Orthorhombic LaY3In2 from first principles

The starting structure is a calculated one from the Alexandria database (agm005607791).

Our DFT code relaxed the cell in PBEsol, with our DFT code's soft PAW datasets, plane waves to 420 eV, Gaussian smearing of 0.1 eV. That geometry also served for the hybrid HSE06 (our DFT code) and r2SCAN (VASP). A copy was also relaxed with the machine-learned potential MACE-MPA-0.

Computing times, on virtual CPUs of a shared AMD EPYC server
Method | k-points | One run
PBEsol (our DFT code) | 6×4×5 | 98 s on 1 CPU
r2SCAN (VASP) | 6×4×5 | not given
HSE06 (our DFT code) | 6×4×5 | 92 s on 8 CPUs
HSE12 (our DFT code) | 6×4×5 | 3.1 min on 8 CPUs
MACE-MPA-0 | n/a | under 1 s on 1 CPU
One run is the wall time to compute the 12-atom cell from scratch, at fixed geometry with those k-points, plus any analysis of its bands, orbitals and charges, which differs between methods.

HSE06 tends to make a metal's bands too wide and its moments too large, so a GGA is often nearer to measurement. The density of states is a broadened average over interpolated bands, and can be 20% or more from the value at the Fermi level itself.

data_LaY3In2
_symmetry_space_group_name_H-M 'Pmc21'
_symmetry_Int_Tables_number 26
_cell_length_a 5.381
_cell_length_b 9.412
_cell_length_c 6.661
_cell_angle_alpha 90
_cell_angle_beta 90
_cell_angle_gamma 90
loop_
_atom_site_label
_atom_site_fract_x
_atom_site_fract_y
_atom_site_fract_z
Y1 0 0.6647 0.1999
Y2 0.5 0.1698 0.2241
Y3 0.5 0.5119 0.4604
In1 0 0.3402 0.2078
In2 0.5 0.1723 0.7159
La1 0 0.0095 0.9643

Property | Method and value
Formation energy (eV/atom) | PBEsol gives −0.413, MACE-MPA-0 gives −0.387
Volume per atom (Å³) | PBEsol gives 28.11, MACE-MPA-0 gives 29.72
Bulk modulus (GPa) | MACE-MPA-0 gives 44
Density of states within 0.4 eV of E_F (states/eV per atom) | PBEsol gives 1.16, HSE06 gives 0.81, r2SCAN gives 1.00
Highest phonon at Γ (cm⁻¹) | PBEsol gives 172, MACE-MPA-0 gives 139

It has no band gap in PBEsol. It has none in HSE06 or HSE12 either.

At 0 K, PBEsol finds it unstable, with imaginary vibration at the zone centre (down to 55i cm⁻¹).